Relaxed structures: Ti2Zr2MoC5

One point defect at a time was put into Ti2Zr2MoC5: C vacancy (site 3 of 5); Zr-on-Mo antisite. The perfect cell has 40 atoms. Its lattice was held, and the atoms relaxed.

Ti2Zr2MoC5 (R3m), relaxed in r2SCAN:
{"group": "R3m", "cell": {"a": 3.173, "c": 38.877}, "sites": [["C", "3a", 0, 0, 0.1963], ["C", "3a", 0, 0, 0.4036], ["C", "3a", 0, 0, 0.6015], ["C", "3a", 0, 0, 0.7999], ["C", "3a", 0, 0, 0.9983], ["Mo", "3a", 0, 0, 0.4982], ["Ti", "3a", 0, 0, 0.1017], ["Ti", "3a", 0, 0, 0.3002], ["Zr", "3a", 0, 0, 0.7008], ["Zr", "3a", 0, 0, 0.8995]]}

Ti2Zr2MoC5 (R3m), relaxed in r2SCAN+rVV10:
{"group": "R3m", "cell": {"a": 3.167, "c": 38.815}, "sites": [["C", "3a", 0, 0, 0.1963], ["C", "3a", 0, 0, 0.4036], ["C", "3a", 0, 0, 0.6015], ["C", "3a", 0, 0, 0.7999], ["C", "3a", 0, 0, 0.9982], ["Mo", "3a", 0, 0, 0.4982], ["Ti", "3a", 0, 0, 0.1017], ["Ti", "3a", 0, 0, 0.3002], ["Zr", "3a", 0, 0, 0.7008], ["Zr", "3a", 0, 0, 0.8995]]}

A neutral C vacancy (site 3 of 5) in Ti2Zr2MoC5 (R3m), 40-atom cell, relaxed in r2SCAN:
{"group": "R3m", "cell": {"a": 6.345, "c": 38.877}, "sites": [["C", "3a", 0, 0, 0.0965], ["C", "3a", 0, 0, 0.3031], ["C", "3a", 0, 0, 0.5023], ["C", "3a", 0, 0, 0.7014], ["C", "9b", 0.0009, 0.5004, 0.0963], ["C", "9b", 0.0011, 0.5005, 0.8985], ["C", "9b", 0.0025, 0.5012, 0.5023], ["C", "9b", 0.0028, 0.5014, 0.6995], ["C", "9b", 0.0031, 0.5016, 0.3032], ["Mo", "3a", 0, 0, 0.0035], ["Mo", "9b", 0.1788, 0.3575, 0.3344], ["Ti", "3a", 0, 0, 0.2006], ["Ti", "3a", 0, 0, 0.3971], ["Ti", "9b", 0.0024, 0.5012, 0.3987], ["Ti", "9b", 0.0135, 0.5067, 0.1986], ["Zr", "3a", 0, 0, 0.5988], ["Zr", "3a", 0, 0, 0.8001], ["Zr", "9b", 0.0016, 0.5008, 0.7985], ["Zr", "9b", 0.1697, 0.3393, 0.936]]}

A neutral C vacancy (site 3 of 5) in Ti2Zr2MoC5 (R3m), 40-atom cell, relaxed in PBEsol:
{"group": "R3m", "cell": {"a": 6.293, "c": 38.59}, "sites": [["C", "3a", 0, 0, 0.1967], ["C", "3a", 0, 0, 0.4038], ["C", "3a", 0, 0, 0.799], ["C", "3a", 0, 0, 0.9977], ["C", "9b", 0.167, 0.334, 0.7371], ["C", "9b", 0.1671, 0.3342, 0.935], ["C", "9b", 0.1673, 0.3347, 0.1338], ["C", "9b", 0.1676, 0.3352, 0.53], ["C", "9b", 0.1677, 0.3355, 0.331], ["Mo", "3a", 0, 0, 0.4976], ["Mo", "9b", 0.0175, 0.5088, 0.4987], ["Ti", "3a", 0, 0, 0.1024], ["Ti", "3a", 0, 0, 0.2995], ["Ti", "9b", 0.1672, 0.3343, 0.4347], ["Ti", "9b", 0.1733, 0.3467, 0.6345], ["Zr", "3a", 0, 0, 0.6999], ["Zr", "3a", 0, 0, 0.9007], ["Zr", "9b", 0.0057, 0.5029, 0.8976], ["Zr", "9b", 0.1674, 0.3348, 0.0346]]}

A neutral C vacancy (site 3 of 5) in Ti2Zr2MoC5 (R3m), 40-atom cell, relaxed in r2SCAN+rVV10:
{"group": "R3m", "cell": {"a": 6.334, "c": 38.815}, "sites": [["C", "3a", 0, 0, 0.0023], ["C", "3a", 0, 0, 0.2013], ["C", "3a", 0, 0, 0.5965], ["C", "3a", 0, 0, 0.8032], ["C", "9b", 0.0009, 0.5004, 0.5963], ["C", "9b", 0.0011, 0.5005, 0.3985], ["C", "9b", 0.0024, 0.5012, 0.1995], ["C", "9b", 0.0024, 0.5012, 0.0023], ["C", "9b", 0.0029, 0.5014, 0.8032], ["Mo", "3a", 0, 0, 0.5032], ["Mo", "9b", 0.1782, 0.3564, 0.8345], ["Ti", "3a", 0, 0, 0.7006], ["Ti", "3a", 0, 0, 0.8972], ["Ti", "9b", 0.0021, 0.5011, 0.8987], ["Ti", "9b", 0.0132, 0.5066, 0.6987], ["Zr", "3a", 0, 0, 0.0989], ["Zr", "3a", 0, 0, 0.3001], ["Zr", "9b", 0.0016, 0.5008, 0.2985], ["Zr", "9b", 0.1695, 0.3391, 0.4359]]}

A neutral Zr-on-Mo antisite in Ti2Zr2MoC5 (R3m), 40-atom cell, relaxed in r2SCAN:
{"group": "R3m", "cell": {"a": 6.345, "c": 38.877}, "sites": [["C", "3a", 0, 0, 0.0968], ["C", "3a", 0, 0, 0.3034], ["C", "3a", 0, 0, 0.5018], ["C", "3a", 0, 0, 0.7003], ["C", "3a", 0, 0, 0.8981], ["C", "9b", 0.0001, 0.5, 0.5018], ["C", "9b", 0.0009, 0.5004, 0.8981], ["C", "9b", 0.0082, 0.5041, 0.3027], ["C", "9b", 0.1672, 0.3343, 0.4301], ["C", "9b", 0.171, 0.342, 0.0343], ["Mo", "9b", 0.1667, 0.3334, 0.3352], ["Ti", "3a", 0, 0, 0.1996], ["Ti", "3a", 0, 0, 0.3991], ["Ti", "9b", 0.0023, 0.5011, 0.3989], ["Ti", "9b", 0.1668, 0.3335, 0.5329], ["Zr", "3a", 0, 0, 0.0021], ["Zr", "3a", 0, 0, 0.5994], ["Zr", "3a", 0, 0, 0.7994], ["Zr", "9b", 0.0001, 0.5, 0.7993], ["Zr", "9b", 0.1669, 0.3337, 0.9334]]}

A neutral Zr-on-Mo antisite in Ti2Zr2MoC5 (R3m), 40-atom cell, relaxed in PBEsol:
{"group": "R3m", "cell": {"a": 6.293, "c": 38.59}, "sites": [["C", "3a", 0, 0, 0.1965], ["C", "3a", 0, 0, 0.4033], ["C", "3a", 0, 0, 0.602], ["C", "3a", 0, 0, 0.7996], ["C", "3a", 0, 0, 0.9982], ["C", "9b", 0.0008, 0.5004, 0.4033], ["C", "9b", 0.0088, 0.5044, 0.7989], ["C", "9b", 0.1667, 0.3334, 0.3315], ["C", "9b", 0.1671, 0.3342, 0.9354], ["C", "9b", 0.171, 0.3419, 0.5306], ["Mo", "9b", 0.0001, 0.5001, 0.4981], ["Ti", "3a", 0, 0, 0.1007], ["Ti", "3a", 0, 0, 0.3004], ["Ti", "9b", 0.0002, 0.5001, 0.3004], ["Ti", "9b", 0.1677, 0.3354, 0.4344], ["Zr", "3a", 0, 0, 0.4979], ["Zr", "3a", 0, 0, 0.7006], ["Zr", "3a", 0, 0, 0.9007], ["Zr", "9b", 0.0004, 0.5002, 0.8999], ["Zr", "9b", 0.1667, 0.3335, 0.034]]}

A neutral Zr-on-Mo antisite in Ti2Zr2MoC5 (R3m), 40-atom cell, relaxed in r2SCAN+rVV10:
{"group": "R3m", "cell": {"a": 6.334, "c": 38.815}, "sites": [["C", "3a", 0, 0, 0.0018], ["C", "3a", 0, 0, 0.2004], ["C", "3a", 0, 0, 0.3981], ["C", "3a", 0, 0, 0.5968], ["C", "3a", 0, 0, 0.8034], ["C", "9b", 0.0001, 0.5, 0.0018], ["C", "9b", 0.0009, 0.5004, 0.398], ["C", "9b", 0.0082, 0.5041, 0.8027], ["C", "9b", 0.1671, 0.3343, 0.9301], ["C", "9b", 0.171, 0.342, 0.5344], ["Mo", "9b", 0.1667, 0.3334, 0.8352], ["Ti", "3a", 0, 0, 0.6996], ["Ti", "3a", 0, 0, 0.8991], ["Ti", "9b", 0.0022, 0.5011, 0.8989], ["Ti", "9b", 0.1668, 0.3335, 0.0329], ["Zr", "3a", 0, 0, 0.0994], ["Zr", "3a", 0, 0, 0.2994], ["Zr", "3a", 0, 0, 0.5021], ["Zr", "9b", 0.0001, 0.5, 0.2993], ["Zr", "9b", 0.1669, 0.3337, 0.4334]]}
